HoMn9Cd2 (P63/mmc)

The starting structure is that of Mg2SmCu9 (P63/mmc), with Sm replaced by Ho, Cu replaced by Mn, and Mg replaced by Cd.

Method
VASP relaxed the atoms and the lattice in PBE, with PBE PAW potentials (Mn_pv, Cd, Ho_3), a 520 eV cutoff, Gaussian smearing of 0.1 eV and 6×6×2 k-points along the computed cell's own vectors. The spins are collinear and spin–orbit coupling is left out, so no moment has an orbital part. An atom's moment is the part within a sphere round it, so the atoms' moments needn't add up to the cell's. In a test, such moments on V to Ni lay typically 0.2 to 0.4 μB from measured ordered moments.

Computing times, on virtual CPUs of a shared Intel Xeon server
Method | k-points | Work | Runs | Total CPU time
PBE (VASP) | 6×6×2 | 1 cell of 24 atoms, relaxed | 5 | 27 h
A total includes any relaxation, mostly from another method's geometry, and further runs for band edges, spin states, other properties or references, whose cells and meshes can differ.

The 4f electrons of Ho are frozen in the core, as in Ho³⁺, so no computed moment includes theirs. By Hund's rules the free ion has 10 μB, from spin and orbit together, and a crystal's field can lower that. The PBE formation energy is against the pure elements, each relaxed by the same method, and has no fitted corrections. In a test on known compounds, such values lay typically 0.05 eV per atom from measured enthalpies, and over 0.18 in one case of ten.

Structure
The crystal is hexagonal (P63/mmc). Its 24-atom cell in extended XYZ format, in Å:
24
Lattice="5.0956 0 0 -2.5478 4.4129 0 0 0 15.7615" pbc="T T T"
Mn 2.548 1.471 11.821
Mn 0 2.942 3.94
Mn 2.548 2.916 13.801
Mn 1.296 0.748 13.801
Mn 0 0 3.94
Mn 0 0 11.821
Mn 0 0 7.881
Mn 0 0 0
Mn 1.296 0.748 9.841
Mn 0 1.497 1.96
Mn -1.252 3.665 1.96
Mn 3.8 0.748 9.841
Mn 2.548 2.916 9.841
Mn 1.252 3.665 5.92
Mn 0 1.497 5.92
Mn 1.252 3.665 1.96
Mn -1.252 3.665 5.92
Mn 3.8 0.748 13.801
Cd 0 2.942 15.162
Cd 2.548 1.471 7.281
Cd 0 2.942 8.48
Cd 2.548 1.471 0.599
Ho 0 2.942 11.821
Ho 2.548 1.471 3.94

Spin moments in μB, without the 4f electrons of Ho, in the same order of atoms:
PBE: −2.38 −2.38 2.12 2.12 −2.46 −2.46 −2.48 −2.48 2.12 2.12 2.12 2.12 2.12 2.12 2.12 2.12 2.12 2.12 −0.01 −0.01 −0.01 −0.01 −0.14 −0.14

Results
Net spin moment of the 24-atom cell, without the 4f electrons of Ho: PBE gives 11.06 μB
Formation energy: PBE gives 0.194 eV/atom
Volume: PBE gives 14.77 Å³ per atom

In PBE the state given has antiparallel spins that don't cancel, and no gap or one of under 0.1 eV. Its spins started with sizes of 4 μB on Mn. The crystal was relaxed from a start with parallel spins. No other order was tried, so the true one is left open. The relaxation kept the symmetry of the atoms and their starting spins. Any distortions of under 0.02 Å were then averaged out.

As the formation energy is positive, the crystal is unstable against its elements in this method.